Relaxed structures: PbTiO3

In PbTiO3, every Ti atom was replaced by Zr, Sn or Hf. Each began in the structure of PbTiO3, and the atoms and the lattice relaxed within its symmetry.

PbZrO3 (P4mm), unstable to distortion according to a learned potential, relaxed in PBE (CP2K):
{"group": "P4mm", "cell": {"a": 4.17, "c": 4.343}, "sites": [["O", "1b", 0.5, 0.5, 0.0212], ["O", "2c", 0, 0.5, 0.4866], ["Pb", "1a", 0, 0, 0.1305], ["Zr", "1b", 0.5, 0.5, 0.5652]]}

PbSnO3 (P4mm), unstable to distortion according to a learned potential, relaxed in PBE (CP2K):
{"group": "P4mm", "cell": {"a": 4.129, "c": 4.287}, "sites": [["O", "1b", 0.5, 0.5, 0.0376], ["O", "2c", 0, 0.5, 0.4846], ["Pb", "1a", 0, 0, 0.1181], ["Sn", "1b", 0.5, 0.5, 0.5653]]}

PbHfO3 (P4mm), unstable to distortion according to a learned potential, relaxed in PBE (CP2K):
{"group": "P4mm", "cell": {"a": 4.137, "c": 4.202}, "sites": [["Hf", "1b", 0.5, 0.5, 0.5526], ["O", "1b", 0.5, 0.5, 0.0268], ["O", "2c", 0, 0.5, 0.4997], ["Pb", "1a", 0, 0, 0.1114]]}

PbSnO3 (P4mm), held on the lattice of PbTiO3, relaxed in PBE (CP2K) (doubtful: it relaxed to a cell whose proportions differ from the given one's by over 8%):
{"group": "P4mm", "cell": {"a": 3.854, "c": 4.733}, "sites": [["O", "1b", 0.5, 0.5, 0.0215], ["O", "2c", 0, 0.5, 0.4664], ["Pb", "1a", 0, 0, 0.1278], ["Sn", "1b", 0.5, 0.5, 0.6081]]}
